Relaxed structures: Y2CoNiB2N2

In Y2CoNiB2N2, one Co atom in 4 was replaced by Mn, Zn or Cd. All runs used one cell of 32 atoms, in which the atoms and the lattice relaxed.

Y2CoNiB2N2 (P-4m2), relaxed in HSE06:
{"group": "P-4m2", "cell": {"a": 3.479, "c": 7.354}, "sites": [["B", "2g", 0, 0.5, 0.8506], ["Co", "1a", 0, 0, 0], ["N", "2g", 0, 0.5, 0.6493], ["Ni", "1b", 0.5, 0.5, 0], ["Y", "2g", 0, 0.5, 0.3305]]}

Mn substituting for Co in Y2CoNiB2N2 (P-4m2), 1 in 4, relaxed in r2SCAN:
{"group": "I-4m2", "cell": {"a": 6.94, "c": 14.999}, "sites": [["B", "8i", 0, 0.2441, 0.9221], ["B", "8i", 0, 0.2487, 0.4248], ["Co", "2b", 0, 0, 0.5], ["Co", "4f", 0, 0.5, 0.5004], ["Mn", "2a", 0, 0, 0], ["N", "8i", 0, 0.2504, 0.3249], ["N", "8i", 0, 0.2535, 0.8222], ["Ni", "8g", 0.2492, 0.2492, 0.5], ["Y", "8i", 0, 0.2486, 0.1664], ["Y", "8i", 0, 0.251, 0.6661]]}

Mn substituting for Co in Y2CoNiB2N2 (P-4m2), 1 in 4, relaxed in PBEsol:
{"group": "I-4m2", "cell": {"a": 6.903, "c": 14.881}, "sites": [["B", "8i", 0, 0.2449, 0.922], ["B", "8i", 0, 0.2489, 0.4247], ["Co", "2b", 0, 0, 0.5], ["Co", "4f", 0, 0.5, 0.5004], ["Mn", "2a", 0, 0, 0], ["N", "8i", 0, 0.2504, 0.3245], ["N", "8i", 0, 0.2536, 0.8218], ["Ni", "8g", 0.2494, 0.2494, 0.5], ["Y", "8i", 0, 0.2485, 0.1669], ["Y", "8i", 0, 0.2508, 0.6666]]}

Mn substituting for Co in Y2CoNiB2N2 (P-4m2), 1 in 4, relaxed in r2SCAN+rVV10:
{"group": "I-4m2", "cell": {"a": 6.922, "c": 14.97}, "sites": [["B", "8i", 0, 0.2445, 0.922], ["B", "8i", 0, 0.2488, 0.4247], ["Co", "2b", 0, 0, 0.5], ["Co", "4f", 0, 0.5, 0.5004], ["Mn", "2a", 0, 0, 0], ["N", "8i", 0, 0.2503, 0.3247], ["N", "8i", 0, 0.2535, 0.822], ["Ni", "8g", 0.2492, 0.2492, 0.5], ["Y", "8i", 0, 0.2486, 0.1665], ["Y", "8i", 0, 0.251, 0.6661]]}

Mn substituting for Co in Y2CoNiB2N2 (P-4m2), 1 in 4, relaxed in HSE06 (doubtful: a missing or small moment may come from starting with too little spin, or none):
{"group": "I-4m2", "cell": {"a": 6.944, "c": 14.814}, "sites": [["B", "8i", 0, 0.2415, 0.923], ["B", "8i", 0, 0.2487, 0.4272], ["Co", "2b", 0, 0, 0.5], ["Co", "4f", 0, 0.5, 0.5007], ["Mn", "2a", 0, 0, 0], ["N", "8i", 0, 0.2505, 0.3263], ["N", "8i", 0, 0.2542, 0.8225], ["Ni", "8g", 0.2495, 0.2495, 0.5], ["Y", "8i", 0, 0.2483, 0.1664], ["Y", "8i", 0, 0.2513, 0.6657]]}

Zn substituting for Co in Y2CoNiB2N2 (P-4m2), 1 in 4, relaxed in r2SCAN:
{"group": "I-4m2", "cell": {"a": 6.949, "c": 15.11}, "sites": [["B", "8i", 0, 0.2532, 0.422], ["B", "8i", 0, 0.2669, 0.9178], ["Co", "2b", 0, 0, 0.5], ["Co", "4f", 0, 0.5, 0.5016], ["N", "8i", 0, 0.2507, 0.8215], ["N", "8i", 0, 0.2511, 0.3231], ["Ni", "8g", 0.2494, 0.2494, 0], ["Y", "8i", 0, 0.2475, 0.6659], ["Y", "8i", 0, 0.2517, 0.1667], ["Zn", "2a", 0, 0, 0]]}

Zn substituting for Co in Y2CoNiB2N2 (P-4m2), 1 in 4, relaxed in PBEsol:
{"group": "I-4m2", "cell": {"a": 6.909, "c": 14.993}, "sites": [["B", "8i", 0, 0.2527, 0.4223], ["B", "8i", 0, 0.2667, 0.918], ["Co", "2b", 0, 0, 0.5], ["Co", "4f", 0, 0.5, 0.5013], ["N", "8i", 0, 0.2507, 0.8212], ["N", "8i", 0, 0.2509, 0.323], ["Ni", "8g", 0.2492, 0.2492, 0], ["Y", "8i", 0, 0.2477, 0.6664], ["Y", "8i", 0, 0.2517, 0.1675], ["Zn", "2a", 0, 0, 0]]}

Zn substituting for Co in Y2CoNiB2N2 (P-4m2), 1 in 4, relaxed in r2SCAN+rVV10:
{"group": "I-4m2", "cell": {"a": 6.93, "c": 15.083}, "sites": [["B", "8i", 0, 0.2531, 0.422], ["B", "8i", 0, 0.2667, 0.9178], ["Co", "2b", 0, 0, 0.5], ["Co", "4f", 0, 0.5, 0.5015], ["N", "8i", 0, 0.2508, 0.8214], ["N", "8i", 0, 0.2511, 0.3229], ["Ni", "8g", 0.2494, 0.2494, 0], ["Y", "8i", 0, 0.2475, 0.6659], ["Y", "8i", 0, 0.2517, 0.1668], ["Zn", "2a", 0, 0, 0]]}

Zn substituting for Co in Y2CoNiB2N2 (P-4m2), 1 in 4, relaxed in HSE06:
{"group": "I-4m2", "cell": {"a": 6.945, "c": 15.016}, "sites": [["B", "8i", 0, 0.2562, 0.4226], ["B", "8i", 0, 0.2704, 0.9171], ["Co", "2b", 0, 0, 0.5], ["Co", "4f", 0, 0.5, 0.5022], ["N", "8i", 0, 0.2504, 0.3236], ["N", "8i", 0, 0.2506, 0.8213], ["Ni", "8g", 0.2491, 0.2491, 0], ["Y", "8i", 0, 0.2471, 0.6655], ["Y", "8i", 0, 0.2523, 0.1668], ["Zn", "2a", 0, 0, 0]]}

Cd substituting for Co in Y2CoNiB2N2 (P-4m2), 1 in 4, relaxed in r2SCAN:
{"group": "I-4m2", "cell": {"a": 7.001, "c": 15.177}, "sites": [["B", "8i", 0, 0.2535, 0.421], ["B", "8i", 0, 0.28, 0.9157], ["Cd", "2a", 0, 0, 0], ["Co", "2b", 0, 0, 0.5], ["Co", "4f", 0, 0.5, 0.5021], ["N", "8i", 0, 0.251, 0.8213], ["N", "8i", 0, 0.2513, 0.3224], ["Ni", "8g", 0.2451, 0.2451, 0.5], ["Y", "8i", 0, 0.2453, 0.6663], ["Y", "8i", 0, 0.2542, 0.1678]]}

Cd substituting for Co in Y2CoNiB2N2 (P-4m2), 1 in 4, relaxed in PBEsol:
{"group": "I-4m2", "cell": {"a": 6.958, "c": 15.064}, "sites": [["B", "8i", 0, 0.2529, 0.4213], ["B", "8i", 0, 0.2791, 0.9162], ["Cd", "2a", 0, 0, 0], ["Co", "2b", 0, 0, 0.5], ["Co", "4f", 0, 0.5, 0.5013], ["N", "8i", 0, 0.2509, 0.3223], ["N", "8i", 0, 0.2513, 0.8211], ["Ni", "8g", 0.2454, 0.2454, 0.5], ["Y", "8i", 0, 0.2458, 0.6669], ["Y", "8i", 0, 0.2538, 0.1686]]}

Cd substituting for Co in Y2CoNiB2N2 (P-4m2), 1 in 4, relaxed in r2SCAN+rVV10:
{"group": "I-4m2", "cell": {"a": 6.981, "c": 15.15}, "sites": [["B", "8i", 0, 0.2533, 0.421], ["B", "8i", 0, 0.2796, 0.9158], ["Cd", "2a", 0, 0, 0], ["Co", "2b", 0, 0, 0.5], ["Co", "4f", 0, 0.5, 0.5019], ["N", "8i", 0, 0.2511, 0.8212], ["N", "8i", 0, 0.2513, 0.3222], ["Ni", "8g", 0.2452, 0.2452, 0.5], ["Y", "8i", 0, 0.2453, 0.6664], ["Y", "8i", 0, 0.254, 0.1678]]}

Cd substituting for Co in Y2CoNiB2N2 (P-4m2), 1 in 4, relaxed in HSE06:
{"group": "I-4m2", "cell": {"a": 7.0, "c": 15.068}, "sites": [["B", "8i", 0, 0.2564, 0.4208], ["B", "8i", 0, 0.2843, 0.9155], ["Cd", "2a", 0, 0, 0], ["Co", "2b", 0, 0, 0.5], ["Co", "4f", 0, 0.5, 0.5021], ["N", "8i", 0, 0.2499, 0.8216], ["N", "8i", 0, 0.2509, 0.3222], ["Ni", "8g", 0.2455, 0.2455, 0.5], ["Y", "8i", 0, 0.2443, 0.6656], ["Y", "8i", 0, 0.2552, 0.1678]]}
